Relaxed structures: ZrGeO4

In ZrGeO4, every Ge atom was replaced by Si, Ti or Hf. Each began in the structure of ZrGeO4, and the atoms and the lattice relaxed within its symmetry.

ZrTiO4 (I41/a), relaxed in PBEsol (VASP):
{"group": "I4_1/a", "origin": 2, "cell": {"a": 4.95, "c": 10.414}, "sites": [["O", "16f", 0.1864, 0.4843, 0.7876], ["Ti", "4a", 0, 0.25, 0.125], ["Zr", "4b", 0, 0.25, 0.625]]}

ZrSiO4 (I41/a), held on the lattice of ZrGeO4, relaxed in PBEsol (VASP):
{"group": "I4_1/a", "origin": 2, "cell": {"a": 4.869, "c": 10.535}, "sites": [["O", "16f", 0.1568, 0.4902, 0.7981], ["Si", "4a", 0, 0.25, 0.125], ["Zr", "4b", 0, 0.25, 0.625]]}
